Relaxed structures: NiV2Se6

In NiV2Se6, one V atom in 6 was replaced by Ti, Sn or Hf. All runs used one cell of 27 atoms, in which the atoms and the lattice relaxed.

Ti substituting for V in NiV2Se6 (C2/m), 1 in 6, relaxed in r2SCAN+D3(BJ):
27
Lattice="6.1701 -4.8587 0.1786 6.1701 4.8587 0.1786 -4.9384 0 8.8098" pbc="T T T"
Ni 0.025 0.02 0.031
Ni 6.196 1.6 0.209
Se 2 -0.004 1.194
Se 8.096 -1.62 1.289
Se 8.17 1.623 1.373
Se -1.075 -0.009 2.046
Se 5.096 -1.62 2.198
Se 5.095 1.628 2.224
V 0.748 -1.62 2.608
V 0.755 1.612 2.596
V 6.925 0.008 2.775
Se 1.941 3.239 4.107
Se 1.867 -3.239 4.178
Se 1.867 0 4.178
Se 5.493 -3.269 4.971
Se 5.493 0.03 4.971
Se 5.521 3.239 4.986
V 0.467 -0.013 6.389
Ti 6.662 -1.62 6.552
V 6.637 1.633 6.568
Se 2.294 -1.62 6.919
Se 2.337 -4.801 6.979
Se 2.337 1.562 6.979
Se -0.794 -1.62 7.786
Se -0.731 1.576 7.879
Se 5.44 0.043 8.058
Ni 1.193 -1.62 8.947

Ti substituting for V in NiV2Se6 (C2/m), 1 in 6, relaxed in rVV10:
27
Lattice="6.2576 -4.9221 0.1414 6.2576 4.9221 0.1414 -5.0672 0 9.0083" pbc="T T T"
Ni 0.022 0.019 0.029
Ni 6.28 1.622 0.171
Se 2.038 -0.004 1.214
Se 8.231 -1.641 1.278
Se 8.296 1.645 1.356
Se -1.113 -0.008 2.077
Se 5.149 -1.641 2.195
Se 5.145 1.649 2.219
V 0.742 -1.641 2.644
V 0.749 1.632 2.631
V 7.007 0.009 2.772
Se 1.951 3.281 4.183
Se 1.884 -3.281 4.255
Se 1.884 -0.001 4.255
Se 5.527 -3.309 5.02
Se 5.527 0.028 5.02
Se 5.552 3.281 5.036
V 0.434 -0.016 6.515
Ti 6.709 -1.641 6.642
V 6.692 1.657 6.656
Se 2.33 -4.873 7.104
Se 2.294 -1.641 7.052
Se 2.33 1.592 7.104
Se -0.872 -1.641 7.929
Se -0.817 1.598 8.015
Se 5.441 0.043 8.156
Ni 1.157 -1.641 9.111

Ti substituting for V in NiV2Se6 (C2/m), 1 in 6, relaxed in HSE06+D3(BJ):
27
Lattice="5.9037 -4.7843 0.2563 5.9037 4.7843 0.2563 -4.6087 0 8.6256" pbc="T T T"
Ni 0.029 0.015 0.031
Ni 5.933 1.579 0.288
Se 1.992 -0.007 1.195
Se 7.81 -1.595 1.356
Se 7.896 1.602 1.451
Se -1.051 -0.012 2.049
Se 4.861 -1.595 2.276
Se 4.853 1.606 2.306
V 0.756 -1.595 2.589
V 0.768 1.585 2.58
V 6.671 0.01 2.836
Se 1.878 -3.19 4.141
Se 1.878 0 4.141
Se 1.958 3.19 4.072
Se 5.274 -3.223 4.978
Se 5.274 0.034 4.978
Se 5.303 3.19 4.996
V 0.518 -0.014 6.302
Ti 6.446 -1.595 6.54
V 6.422 1.609 6.558
Se 2.334 -1.595 6.798
Se 2.373 -4.718 6.873
Se 2.373 1.528 6.873
Se -0.728 -1.595 7.679
Se -0.649 1.549 7.783
Se 5.254 0.046 8.039
Ni 1.253 -1.595 8.832

Sn substituting for V in NiV2Se6 (C2/m), 1 in 6, relaxed in r2SCAN+D3(BJ):
27
Lattice="6.1692 -4.9797 0.1706 6.1692 4.9797 0.1706 -4.9516 0 8.8652" pbc="T T T"
Ni 6.207 -4.762 0.267
Ni 6.207 1.442 0.267
Se 8.012 -1.66 1.247
Se 2.014 0.006 1.241
Se 8.184 1.654 1.411
Se -1.071 -0.023 2.078
Se 5.107 -1.66 2.205
Se 5.098 1.683 2.249
V 0.76 -1.66 2.624
V 0.746 1.627 2.61
V 6.915 0.033 2.781
Se 2.092 3.32 3.929
Se 1.843 -3.298 4.202
Se 1.843 -0.021 4.202
Se -0.702 1.53 4.781
Se 5.468 0.13 4.952
Se 5.52 3.32 4.963
V 0.41 -0.106 6.421
Sn 6.784 -1.66 6.498
V 6.579 1.766 6.592
Se 2.258 -1.66 6.933
Se 2.336 -4.715 7.087
Se 2.336 1.395 7.087
Se -0.908 -1.66 7.796
Se -0.728 1.477 7.983
Se 5.441 0.183 8.154
Ni 1.106 -1.66 8.951

Sn substituting for V in NiV2Se6 (C2/m), 1 in 6, relaxed in rVV10:
27
Lattice="6.2219 -5.0813 0.1164 6.2219 5.0813 0.1164 -5.0776 0 9.0778" pbc="T T T"
Ni 6.254 -4.794 0.219
Ni 6.254 1.407 0.219
Se 8.102 -1.694 1.223
Se 2.046 0.005 1.265
Se 8.267 1.689 1.381
Se -1.11 -0.029 2.106
Se 5.132 -1.694 2.194
Se 5.112 1.723 2.223
V 0.739 1.651 2.65
V 0.752 -1.694 2.659
V 6.961 0.042 2.766
Se 2.105 3.388 3.995
Se 1.848 -3.365 4.277
Se 1.848 -0.023 4.277
Se -0.768 1.532 4.847
Se 5.454 0.161 4.963
Se 5.505 3.388 4.978
V 0.35 -0.129 6.542
Sn 6.758 -1.694 6.573
V 6.572 1.822 6.658
Se 2.238 -1.694 7.065
Se 2.293 -4.773 7.227
Se 2.293 1.385 7.227
Se -1.033 -1.694 7.928
Se -0.842 1.466 8.118
Se 5.38 0.228 8.235
Ni 1.03 -1.694 9.107

Sn substituting for V in NiV2Se6 (C2/m), 1 in 6, relaxed in HSE06+D3(BJ):
27
Lattice="5.9213 -4.8826 0.2459 5.9213 4.8826 0.2459 -4.6397 0 8.6923" pbc="T T T"
Ni 5.966 -4.717 0.332
Ni 5.966 1.462 0.332
Se 2.009 0.002 1.239
Se 7.759 -1.628 1.308
Se 7.93 1.625 1.485
Se -1.047 -0.023 2.077
Se 4.889 -1.628 2.266
Se 4.874 1.651 2.323
V 0.765 -1.628 2.606
V 0.763 1.602 2.592
V 6.684 0.025 2.837
Se 2.079 3.255 3.915
Se 1.852 -3.241 4.167
Se 1.852 -0.014 4.167
Se 5.262 -3.375 4.968
Se 5.262 0.12 4.968
Se 5.318 3.255 4.981
V 0.467 -0.09 6.336
Sn 6.57 -1.628 6.549
V 6.388 1.718 6.582
Se 2.304 -1.628 6.816
Se 2.384 -4.62 6.985
Se 2.384 1.365 6.985
Se -0.824 -1.628 7.694
Se -0.659 1.457 7.897
Se 5.262 0.171 8.143
Ni 1.181 -1.628 8.843

Hf substituting for V in NiV2Se6 (C2/m), 1 in 6, relaxed in r2SCAN+D3(BJ):
27
Lattice="6.1999 -4.9113 0.1711 6.1999 4.9113 0.1711 -4.974 0 8.8462" pbc="T T T"
Ni 0.051 0.056 0.052
Ni 6.251 1.581 0.223
Se 8.077 -1.637 1.25
Se 2.019 -0.002 1.227
Se 8.219 1.64 1.398
Se -1.061 -0.02 2.051
Se 5.134 -1.637 2.183
Se 5.139 1.657 2.222
V 0.76 -1.637 2.621
V 0.758 1.617 2.606
V 6.958 0.02 2.778
Se 2.001 3.274 4.066
Se 1.852 -3.269 4.195
Se 1.852 -0.005 4.195
Se 5.477 -3.353 4.949
Se 5.477 0.079 4.949
Se 5.553 3.274 4.981
V 0.443 -0.042 6.407
Hf 6.694 -1.637 6.56
V 6.643 1.679 6.578
Se 2.269 -1.637 6.917
Se 2.367 -4.77 7.029
Se 2.367 1.496 7.029
Se -0.849 -1.637 7.774
Se -0.733 1.531 7.963
Se 5.467 0.107 8.134
Ni 1.148 -1.637 8.94

Hf substituting for V in NiV2Se6 (C2/m), 1 in 6, relaxed in rVV10:
27
Lattice="6.2766 -4.9793 0.1357 6.2766 4.9793 0.1357 -5.0914 0 9.0384" pbc="T T T"
Ni 0.049 0.054 0.052
Ni 6.325 1.606 0.187
Se 8.201 -1.66 1.24
Se 2.058 -0.003 1.247
Se 8.334 1.663 1.383
Se -1.097 -0.02 2.082
Se 5.18 -1.66 2.181
Se 5.179 1.68 2.218
V 0.755 1.637 2.641
V 0.756 -1.66 2.658
V 7.032 0.022 2.777
Se 2.011 3.32 4.142
Se 1.868 -3.314 4.271
Se 1.868 -0.005 4.271
Se 5.495 -3.4 4.996
Se 5.495 0.08 4.996
Se 5.576 3.32 5.029
V 0.411 -0.047 6.53
Hf 6.727 -1.66 6.642
V 6.687 1.707 6.666
Se 2.271 -1.66 7.045
Se 2.359 -4.846 7.15
Se 2.359 1.527 7.15
Se -0.925 -1.66 7.914
Se -0.818 1.553 8.095
Se 5.458 0.107 8.231
Ni 1.114 -1.66 9.099

Hf substituting for V in NiV2Se6 (C2/m), 1 in 6, relaxed in HSE06+D3(BJ):
27
Lattice="5.9376 -4.83 0.2472 5.9376 4.83 0.2472 -4.6502 0 8.6707" pbc="T T T"
Ni 0.057 0.046 0.047
Ni 5.994 1.564 0.294
Se 2.01 -0.008 1.229
Se 7.801 -1.61 1.318
Se 7.948 1.618 1.476
Se -1.04 -0.023 2.048
Se 4.899 -1.61 2.262
Se 4.898 1.633 2.295
V 0.764 -1.61 2.605
V 0.767 1.592 2.586
V 6.705 0.018 2.833
Se 2.025 3.22 4.021
Se 1.86 -3.217 4.16
Se 1.86 -0.003 4.16
Se 5.262 -3.305 4.956
Se 5.262 0.085 4.956
Se 5.335 3.22 4.997
V 0.492 -0.04 6.328
Hf 6.484 -1.61 6.56
V 6.43 1.65 6.575
Se 2.308 -1.61 6.809
Se 2.409 -4.676 6.928
Se 2.409 1.456 6.928
Se -0.782 -1.61 7.68
Se -0.657 1.497 7.88
Se 5.281 0.113 8.127
Ni 1.209 -1.61 8.84
